Computed properties of Fe2PtCo5Ni (Cm)

Fe2PtCo5Ni was derived from Fe2PtNi6 (C2/m) by replacing 83.3% of the Ni by Co in an ordered pattern.

Method
Structure relaxed by PBEsol in the program VASP. Relaxed separately: the machine-learned potential MACE-MPA-0.

Computing times, on virtual CPUs of a shared Intel Xeon server
Method | k-points | One run
PBEsol (VASP) | 10×10×5 | 3.2 min on 16 CPUs
MACE-MPA-0 | n/a | under 1 s on 1 CPU
One run is the wall time to compute the 9-atom cell from scratch, at fixed geometry with those k-points, plus any analysis of its bands, orbitals and charges, which differs between methods.

The density of states is a broadened average over interpolated bands, and can be 20% or more from the value at the Fermi level itself. The spins were started parallel, and another order may lie lower.

Properties
Property | PBEsol | MACE-MPA-0
Formation energy (eV/atom) | −0.017 | −0.026
Spin moment per atom (μB) | 1.60 | n/a
Volume per atom (Å³) | 11.17 | 11.84
Bulk modulus (GPa) | n/a | 193
Density of states within 0.4 eV of E_F (states/eV per atom) | 1.10 | n/a

It has no band gap in PBEsol, and the states at the Fermi level are mainly Co d.

Stability
At 0 K, MACE-MPA-0 finds no imaginary vibration in a supercell of 36 atoms.

Structure
The crystal is monoclinic (Cm). Its primitive cell in extended XYZ format, in Å:
9
Lattice="3.9724 -1.7695 -0.0112 3.9724 1.7695 -0.0112 -2.4122 0 7.1593" pbc="T T T"
Fe 0.723 0 5.489
Fe 4.793 0 1.653
Co -0.811 0 2.444
Co 6.347 0 4.68
Co 2.371 0 0.854
Co 3.158 0 6.284
Co 1.611 0 3.194
Ni 3.944 0 3.95
Pt 5.528 0 7.137